Relaxed structures: In6P5As

One point defect at a time was put into In6P5As: As-on-P antisite (site 3 of 5); P vacancy (site 5 of 5). The perfect cell has 24 atoms. Its lattice was held, and the atoms relaxed.

In6P5As (Pm), relaxed in r2SCAN:
{"group": "Pm", "cell": {"a": 7.272, "b": 4.202, "c": 10.287, "beta": 90.03}, "sites": [["As", "1b", 0.4996, 0.5, 0.2492], ["In", "1a", 0, 0, 0.0004], ["In", "1a", 0.3324, 0, 0.6648], ["In", "1a", 0.6726, 0, 0.3376], ["In", "1b", 0.1607, 0.5, 0.3351], ["In", "1b", 0.4999, 0.5, 0.9937], ["In", "1b", 0.8342, 0.5, 0.6685], ["P", "1a", 0.0004, 0, 0.2499], ["P", "1a", 0.3317, 0, 0.9138], ["P", "1a", 0.6679, 0, 0.5864], ["P", "1b", 0.1655, 0.5, 0.5835], ["P", "1b", 0.835, 0.5, 0.9171]]}

A neutral As-on-P antisite (site 3 of 5) in In6P5As (Pm), 24-atom cell, relaxed in r2SCAN:
24
Lattice="-7.2725 -4.2017 -0.002 7.2725 -4.2017 0.002 0.0028 4.2017 10.2869" pbc="T T T"
In -7.229 -4.202 0.018
In 0 -4.202 0.008
P -0.002 -4.202 2.571
As -3.637 -2.109 2.577
As 3.636 -2.093 2.579
P 0.007 0 2.574
In -1.165 -6.307 3.436
In -1.165 -2.096 3.436
In 2.382 -4.202 3.471
In 2.377 0 3.495
P 2.416 -4.202 6.031
P -1.196 -2.092 5.988
P 6.076 -2.11 5.989
P 2.406 0 6.04
In -2.414 -4.202 6.776
In -2.418 0 6.835
In 1.206 -2.106 6.879
In 1.206 2.106 6.879
P 1.201 -2.099 9.434
P -2.406 0 9.397
As 4.863 0 9.398
P 1.201 2.099 9.434
In -3.655 -2.063 10.241
In -3.655 2.063 10.241

A neutral As-on-P antisite (site 3 of 5) in In6P5As (Pm), 24-atom cell, relaxed in PBEsol:
24
Lattice="-7.2374 -4.1829 -0.0029 7.2374 -4.1829 0.0029 0.004 4.1829 10.238" pbc="T T T"
In -7.192 -4.183 0.019
In 0 -4.183 0.009
P -0.002 -4.183 2.558
As -3.619 -2.1 2.565
As 3.619 -2.083 2.567
P 0.008 0 2.562
In -1.156 -6.279 3.42
In -1.156 -2.087 3.42
In 2.369 -4.183 3.456
In 2.364 0 3.484
P 2.405 -4.183 6.003
P -1.189 -2.082 5.958
P 6.048 -2.101 5.961
P 2.394 0 6.016
In -2.4 -4.183 6.74
In 1.201 -2.097 6.847
In -2.406 0 6.801
In 1.201 2.097 6.847
P 1.194 -2.089 9.389
P -2.393 0 9.35
As 4.842 0 9.353
P 1.194 2.089 9.389
In -3.637 -2.051 10.19
In -3.637 2.051 10.19

A neutral P vacancy (site 5 of 5) in In6P5As (Pm), 24-atom cell, relaxed in r2SCAN:
23
Lattice="-7.2725 -4.2017 -0.002 7.2725 -4.2017 0.002 0.0028 4.2017 10.2869" pbc="T T T"
In -3.432 -6.303 0.035
P 0.011 -4.178 2.465
P 0.011 -0.023 2.465
As -3.629 -2.101 2.561
As 3.609 -2.101 2.655
In -1.117 -6.303 3.407
In -1.15 -2.101 3.425
In 2.337 -4.252 3.522
In 2.337 0.05 3.522
P -1.206 -2.101 5.981
P 6.071 -2.101 6.02
P 2.336 -4.288 6.102
P 2.336 0.086 6.102
In -2.467 -4.199 6.783
In 1.225 -2.101 6.841
In -2.467 -0.002 6.783
In 1.08 2.101 7.305
P 1.202 -2.101 9.397
P -2.395 0.02 9.367
P 4.878 -0.02 9.369
In -7.177 -0.112 10.127
In 0.096 0.112 10.129
In 3.62 -2.101 10.22

A neutral P vacancy (site 5 of 5) in In6P5As (Pm), 24-atom cell, relaxed in PBEsol:
23
Lattice="-7.2374 -4.1829 -0.0029 7.2374 -4.1829 0.0029 0.004 4.1829 10.238" pbc="T T T"
P 0.012 -4.163 2.486
As -3.615 -2.091 2.546
P 0.012 -0.02 2.486
As 3.585 -2.091 2.577
In -1.135 -6.274 3.392
In -1.154 -2.091 3.418
In 2.346 -4.214 3.506
In 2.346 0.032 3.506
P -1.189 -2.091 5.96
P 6.113 -2.091 5.999
P 2.366 -4.255 6.071
P 2.366 0.072 6.071
In -2.413 -4.203 6.756
In 1.231 -2.091 6.797
In -2.413 0.02 6.756
In 1.168 2.091 7.268
P 1.217 -2.091 9.348
P -2.397 -0.003 9.322
P 4.84 0.003 9.325
In -3.657 -2.091 10.148
In -7.2 -0.039 10.139
In 0.037 0.039 10.142
In 3.635 -2.091 10.163
